Relaxed structures: GeSb2STe3

A uniaxial stress strained a sheet of GeSb2STe3 along a shortest lattice vector. Positive strain is tensile. The atoms and the rest of the lattice relaxed, so that the only stress is the imposed one.

A sheet of GeSb2STe3, -1.6% uniaxial strain along a shortest lattice vector, relaxed in PBEsol (GPAW):
7
Lattice="-2.0168 -3.5641 0 4.0335 0 0 0 0 23.566" pbc="T T F"
Te 0 -0.053 6.548
Ge 0 -2.419 8.008
Te 2.017 -1.201 10.162
Sb 2.017 -3.558 11.953
S 0 -2.358 13.629
Sb 2.017 -1.153 15.29
Te 2.017 -3.514 17.052

A sheet of GeSb2STe3, -0.8% uniaxial strain along a shortest lattice vector, relaxed in PBEsol (GPAW):
7
Lattice="-2.0332 -3.5574 0 4.0663 0 0 0 0 23.566" pbc="T T F"
Te 0 -0.026 6.566
Ge 0 -2.393 8.02
Te 2.033 -1.192 10.167
Sb 2.033 -3.554 11.953
S 0 -2.363 13.623
Sb 2.033 -1.169 15.278
Te 2.033 -3.532 17.035

A sheet of GeSb2STe3, +0.8% uniaxial strain along a shortest lattice vector, relaxed in PBEsol (GPAW):
7
Lattice="-2.066 -3.5434 0 4.1319 0 0 0 0 23.566" pbc="T T F"
Te 2.066 -3.519 6.597
Ge 0 -2.343 8.042
Te 2.066 -1.175 10.18
Sb 0 -0.002 11.954
S 0 -2.371 13.612
Sb 2.066 -1.197 15.255
Te 0 -0.024 17.002

A sheet of GeSb2STe3, +1.6% uniaxial strain along a shortest lattice vector, relaxed in PBEsol (GPAW):
7
Lattice="-2.0824 -3.5368 0 4.1647 0 0 0 0 23.566" pbc="T T F"
Te 2.082 -3.487 6.614
Ge 0 -2.318 8.054
Te 2.082 -1.166 10.186
Sb 0 -0.006 11.955
S 0 -2.375 13.606
Sb 2.082 -1.211 15.242
Te 0 -0.048 16.984

A sheet of GeSb2STe3, +1.6% uniaxial strain along a shortest lattice vector, other dimensions held, relaxed in PBEsol (GPAW):
7
Lattice="-2.0824 -3.55 0 4.1647 0 0 0 0 23.566" pbc="T T F"
Te 2.082 -3.51 6.623
Ge 0 -2.335 8.06
Te 2.082 -1.173 10.19
Sb 0 -0.005 11.955
S 0 -2.381 13.603
Sb 2.082 -1.208 15.236
Te 0 -0.038 16.975
